Relaxed structures: In5AlN6

Hydrostatic pressure was applied to In5AlN6. The atoms and the lattice relaxed at each pressure.

In5AlN6 (Cm), at 2.5 GPa, relaxed in PBEsol (VASP):
{"group": "Cm", "cell": {"a": 12.675, "b": 3.436, "c": 8.17, "beta": 104.85}, "sites": [["Al", "2a", 0.2194, 0.5, 0.9432], ["In", "2a", 0.0594, 0, 0.6177], ["In", "2a", 0.1144, 0, 0.2135], ["In", "2a", 0.277, 0.5, 0.562], ["In", "2a", 0.3858, 0, 0.2718], ["In", "2a", 0.4409, 0, 0.8939], ["N", "2a", 0.105, 0.5, 0.0557], ["N", "2a", 0.1582, 0.5, 0.7067], ["N", "2a", 0.2623, 0, 0.4063], ["N", "2a", 0.2992, 0, 0.0031], ["N", "2a", 0.4302, 0.5, 0.7397], ["N", "2a", 0.488, 0.5, 0.3463]]}

In5AlN6 (Cm), at 5 GPa, relaxed in PBEsol (VASP):
{"group": "Cm", "cell": {"a": 12.61, "b": 3.417, "c": 8.129, "beta": 104.86}, "sites": [["Al", "2a", 0.2196, 0.5, 0.9433], ["In", "2a", 0.0594, 0, 0.6176], ["In", "2a", 0.1144, 0, 0.2134], ["In", "2a", 0.2769, 0.5, 0.562], ["In", "2a", 0.3858, 0, 0.2717], ["In", "2a", 0.4409, 0, 0.8942], ["N", "2a", 0.105, 0.5, 0.0556], ["N", "2a", 0.1583, 0.5, 0.7068], ["N", "2a", 0.2623, 0, 0.4062], ["N", "2a", 0.2991, 0, 0.0031], ["N", "2a", 0.4303, 0.5, 0.7398], ["N", "2a", 0.4881, 0.5, 0.3464]]}

In5AlN6 (Cm), at 7.5 GPa, relaxed in PBEsol (VASP):
{"group": "Cm", "cell": {"a": 12.549, "b": 3.399, "c": 8.091, "beta": 104.86}, "sites": [["Al", "2a", 0.2197, 0.5, 0.9434], ["In", "2a", 0.0594, 0, 0.6174], ["In", "2a", 0.1144, 0, 0.2134], ["In", "2a", 0.2769, 0.5, 0.5621], ["In", "2a", 0.3858, 0, 0.2715], ["In", "2a", 0.4408, 0, 0.8945], ["N", "2a", 0.105, 0.5, 0.0554], ["N", "2a", 0.1583, 0.5, 0.7069], ["N", "2a", 0.2623, 0, 0.4061], ["N", "2a", 0.299, 0, 0.003], ["N", "2a", 0.4303, 0.5, 0.7398], ["N", "2a", 0.4881, 0.5, 0.3464]]}

In5AlN6 (Cm), at 10 GPa, relaxed in PBEsol (VASP):
{"group": "Cm", "cell": {"a": 12.493, "b": 3.383, "c": 8.056, "beta": 104.86}, "sites": [["Al", "2a", 0.2198, 0.5, 0.9435], ["In", "2a", 0.0594, 0, 0.6173], ["In", "2a", 0.1143, 0, 0.2133], ["In", "2a", 0.2769, 0.5, 0.5622], ["In", "2a", 0.3858, 0, 0.2714], ["In", "2a", 0.4407, 0, 0.8948], ["N", "2a", 0.105, 0.5, 0.0552], ["N", "2a", 0.1583, 0.5, 0.707], ["N", "2a", 0.2623, 0, 0.406], ["N", "2a", 0.2988, 0, 0.003], ["N", "2a", 0.4304, 0.5, 0.7399], ["N", "2a", 0.4882, 0.5, 0.3464]]}
